Relaxed structures: In5Sn3

In In5Sn3, every In atom was replaced by Al, Ga, Cd or Tl. Each began in the structure of In5Sn3, and the atoms and the lattice relaxed within its symmetry.

In5Sn3 (P4/mmm), relaxed in LDA (VASP) (doubtful: the k-mesh, or the interpolation on it, may be too coarse):
{"group": "P4/mmm", "cell": {"a": 3.457, "c": 16.805}, "sites": [["In", "1a", 0, 0, 0], ["In", "2g", 0, 0, 0.2501], ["In", "2h", 0.5, 0.5, 0.3748], ["Sn", "1b", 0, 0, 0.5], ["Sn", "2h", 0.5, 0.5, 0.1251]]}

In5Sn3 (P4/mmm), relaxed in TM (VASP) (doubtful: the k-mesh, or the interpolation on it, may be too coarse):
{"group": "P4/mmm", "cell": {"a": 3.458, "c": 16.884}, "sites": [["In", "1a", 0, 0, 0], ["In", "2g", 0, 0, 0.25], ["In", "2h", 0.5, 0.5, 0.3748], ["Sn", "1b", 0, 0, 0.5], ["Sn", "2h", 0.5, 0.5, 0.1253]]}

In5Sn3 (P4/mmm), relaxed in HSE06 (our DFT code) (doubtful: it relaxed to a cell whose proportions differ from the given one's by over 8%):
{"group": "P4/mmm", "cell": {"a": 3.406, "c": 18.522}, "sites": [["In", "1a", 0, 0, 0], ["In", "2g", 0, 0, 0.2488], ["In", "2h", 0.5, 0.5, 0.3755], ["Sn", "1b", 0, 0, 0.5], ["Sn", "2h", 0.5, 0.5, 0.126]]}

In5Sn3 (P4/mmm), relaxed in optB88-vdW (CP2K) (doubtful: the k-mesh, or the interpolation on it, may be too coarse):
{"group": "P4/mmm", "cell": {"a": 3.593, "c": 17.961}, "sites": [["In", "1a", 0, 0, 0], ["In", "2g", 0, 0, 0.2491], ["In", "2h", 0.5, 0.5, 0.3746], ["Sn", "1b", 0, 0, 0.5], ["Sn", "2h", 0.5, 0.5, 0.1252]]}

Al5Sn3 (P4/mmm), unstable to distortion according to a learned potential, relaxed in r2SCAN (our DFT code):
{"group": "P4/mmm", "cell": {"a": 3.175, "c": 16.187}, "sites": [["Al", "1a", 0, 0, 0], ["Al", "2g", 0, 0, 0.2641], ["Al", "2h", 0.5, 0.5, 0.3663], ["Sn", "1b", 0, 0, 0.5], ["Sn", "2h", 0.5, 0.5, 0.1331]]}

Al5Sn3 (P4/mmm), unstable to distortion according to a learned potential, relaxed in PBEsol (our DFT code):
{"group": "P4/mmm", "cell": {"a": 3.183, "c": 16.106}, "sites": [["Al", "1a", 0, 0, 0], ["Al", "2g", 0, 0, 0.2636], ["Al", "2h", 0.5, 0.5, 0.3672], ["Sn", "1b", 0, 0, 0.5], ["Sn", "2h", 0.5, 0.5, 0.1321]]}

Al5Sn3 (P4/mmm), unstable to distortion according to a learned potential, relaxed in TM (VASP):
{"group": "P4/mmm", "cell": {"a": 3.148, "c": 15.96}, "sites": [["Al", "1a", 0, 0, 0], ["Al", "2g", 0, 0, 0.2636], ["Al", "2h", 0.5, 0.5, 0.3672], ["Sn", "1b", 0, 0, 0.5], ["Sn", "2h", 0.5, 0.5, 0.1326]]}

Al5Sn3 (P4/mmm), unstable to distortion according to a learned potential, relaxed in optB88-vdW (CP2K):
{"group": "P4/mmm", "cell": {"a": 3.302, "c": 16.497}, "sites": [["Al", "1a", 0, 0, 0], ["Al", "2g", 0, 0, 0.2682], ["Al", "2h", 0.5, 0.5, 0.365], ["Sn", "1b", 0, 0, 0.5], ["Sn", "2h", 0.5, 0.5, 0.1345]]}

Ga5Sn3 (P4/mmm), relaxed in PBEsol (our DFT code) (doubtful: the k-mesh, or the interpolation on it, may be too coarse):
{"group": "P4/mmm", "cell": {"a": 3.281, "c": 15.643}, "sites": [["Ga", "1a", 0, 0, 0], ["Ga", "2g", 0, 0, 0.2636], ["Ga", "2h", 0.5, 0.5, 0.367], ["Sn", "1b", 0, 0, 0.5], ["Sn", "2h", 0.5, 0.5, 0.1308]]}

Ga5Sn3 (P4/mmm), relaxed in HSE06 (our DFT code) (doubtful: it relaxed to a cell whose proportions differ from the given one's by over 8%):
{"group": "P4/mmm", "cell": {"a": 3.23, "c": 17.027}, "sites": [["Ga", "1a", 0, 0, 0], ["Ga", "2g", 0, 0, 0.262], ["Ga", "2h", 0.5, 0.5, 0.3696], ["Sn", "1b", 0, 0, 0.5], ["Sn", "2h", 0.5, 0.5, 0.1315]]}

Ga5Sn3 (P4/mmm), relaxed in optB88-vdW (CP2K) (doubtful: the k-mesh, or the interpolation on it, may be too coarse):
{"group": "P4/mmm", "cell": {"a": 3.437, "c": 16.211}, "sites": [["Ga", "1a", 0, 0, 0], ["Ga", "2g", 0, 0, 0.2639], ["Ga", "2h", 0.5, 0.5, 0.3669], ["Sn", "1b", 0, 0, 0.5], ["Sn", "2h", 0.5, 0.5, 0.1317]]}

Cd5Sn3 (P4/mmm), relaxed in PBEsol (our DFT code):
{"group": "P4/mmm", "cell": {"a": 3.235, "c": 17.843}, "sites": [["Cd", "1a", 0, 0, 0], ["Cd", "2g", 0, 0, 0.2578], ["Cd", "2h", 0.5, 0.5, 0.3708], ["Sn", "1b", 0, 0, 0.5], ["Sn", "2h", 0.5, 0.5, 0.1292]]}

Cd5Sn3 (P4/mmm), relaxed in HSE06 (our DFT code) (doubtful: it relaxed to a cell whose proportions differ from the given one's by over 8%):
{"group": "P4/mmm", "cell": {"a": 3.091, "c": 20.649}, "sites": [["Cd", "1a", 0, 0, 0], ["Cd", "2g", 0, 0, 0.2589], ["Cd", "2h", 0.5, 0.5, 0.3709], ["Sn", "1b", 0, 0, 0.5], ["Sn", "2h", 0.5, 0.5, 0.1298]]}

Cd5Sn3 (P4/mmm), relaxed in optB88-vdW (CP2K):
{"group": "P4/mmm", "cell": {"a": 3.356, "c": 18.428}, "sites": [["Cd", "1a", 0, 0, 0], ["Cd", "2g", 0, 0, 0.2585], ["Cd", "2h", 0.5, 0.5, 0.3706], ["Sn", "1b", 0, 0, 0.5], ["Sn", "2h", 0.5, 0.5, 0.129]]}

Tl5Sn3 (P4/mmm), relaxed in PBEsol (our DFT code):
{"group": "P4/mmm", "cell": {"a": 3.283, "c": 20.769}, "sites": [["Sn", "1b", 0, 0, 0.5], ["Sn", "2h", 0.5, 0.5, 0.1229], ["Tl", "1a", 0, 0, 0], ["Tl", "2g", 0, 0, 0.2456], ["Tl", "2h", 0.5, 0.5, 0.3782]]}

Tl5Sn3 (P4/mmm), relaxed in LDA (VASP):
{"group": "P4/mmm", "cell": {"a": 3.241, "c": 20.556}, "sites": [["Sn", "1b", 0, 0, 0.5], ["Sn", "2h", 0.5, 0.5, 0.1231], ["Tl", "1a", 0, 0, 0], ["Tl", "2g", 0, 0, 0.2464], ["Tl", "2h", 0.5, 0.5, 0.3778]]}

Tl5Sn3 (P4/mmm), relaxed in TM (VASP):
{"group": "P4/mmm", "cell": {"a": 3.272, "c": 20.694}, "sites": [["Sn", "1b", 0, 0, 0.5], ["Sn", "2h", 0.5, 0.5, 0.123], ["Tl", "1a", 0, 0, 0], ["Tl", "2g", 0, 0, 0.2451], ["Tl", "2h", 0.5, 0.5, 0.3782]]}

Tl5Sn3 (P4/mmm), relaxed in HSE06 (our DFT code) (doubtful: it relaxed to a cell whose proportions differ from the given one's by over 8%):
{"group": "P4/mmm", "cell": {"a": 3.222, "c": 22.988}, "sites": [["Sn", "1b", 0, 0, 0.5], ["Sn", "2h", 0.5, 0.5, 0.1257], ["Tl", "1a", 0, 0, 0], ["Tl", "2g", 0, 0, 0.2437], ["Tl", "2h", 0.5, 0.5, 0.3789]]}

Tl5Sn3 (P4/mmm), relaxed in optB88-vdW (CP2K):
{"group": "P4/mmm", "cell": {"a": 3.408, "c": 21.397}, "sites": [["Sn", "1b", 0, 0, 0.5], ["Sn", "2h", 0.5, 0.5, 0.1242], ["Tl", "1a", 0, 0, 0], ["Tl", "2g", 0, 0, 0.2469], ["Tl", "2h", 0.5, 0.5, 0.3782]]}

Cd5Sn3 (P4/mmm), held on the lattice of In5Sn3, relaxed in r2SCAN (our DFT code):
{"group": "P4/mmm", "cell": {"a": 3.52, "c": 17.226}, "sites": [["Cd", "1a", 0, 0, 0], ["Cd", "2g", 0, 0, 0.256], ["Cd", "2h", 0.5, 0.5, 0.3692], ["Sn", "1b", 0, 0, 0.5], ["Sn", "2h", 0.5, 0.5, 0.1265]]}

Cd5Sn3 (P4/mmm), held on the lattice of In5Sn3, relaxed in PBEsol (our DFT code):
{"group": "P4/mmm", "cell": {"a": 3.489, "c": 17.008}, "sites": [["Cd", "1a", 0, 0, 0], ["Cd", "2g", 0, 0, 0.2568], ["Cd", "2h", 0.5, 0.5, 0.3695], ["Sn", "1b", 0, 0, 0.5], ["Sn", "2h", 0.5, 0.5, 0.1278]]}

Cd5Sn3 (P4/mmm), held on the lattice of In5Sn3, relaxed in TM (VASP):
{"group": "P4/mmm", "cell": {"a": 3.456, "c": 16.915}, "sites": [["Cd", "1a", 0, 0, 0], ["Cd", "2g", 0, 0, 0.2553], ["Cd", "2h", 0.5, 0.5, 0.3689], ["Sn", "1b", 0, 0, 0.5], ["Sn", "2h", 0.5, 0.5, 0.126]]}

Cd5Sn3 (P4/mmm), held on the lattice of In5Sn3, relaxed in HSE06 (our DFT code) (doubtful: it relaxed to a cell whose proportions differ from the given one's by over 8%):
{"group": "P4/mmm", "cell": {"a": 3.405, "c": 18.532}, "sites": [["Cd", "1a", 0, 0, 0], ["Cd", "2g", 0, 0, 0.2549], ["Cd", "2h", 0.5, 0.5, 0.3735], ["Sn", "1b", 0, 0, 0.5], ["Sn", "2h", 0.5, 0.5, 0.1262]]}

Cd5Sn3 (P4/mmm), held on the lattice of In5Sn3, relaxed in optB88-vdW (CP2K):
{"group": "P4/mmm", "cell": {"a": 3.592, "c": 17.964}, "sites": [["Cd", "1a", 0, 0, 0], ["Cd", "2g", 0, 0, 0.2585], ["Cd", "2h", 0.5, 0.5, 0.3701], ["Sn", "1b", 0, 0, 0.5], ["Sn", "2h", 0.5, 0.5, 0.1276]]}
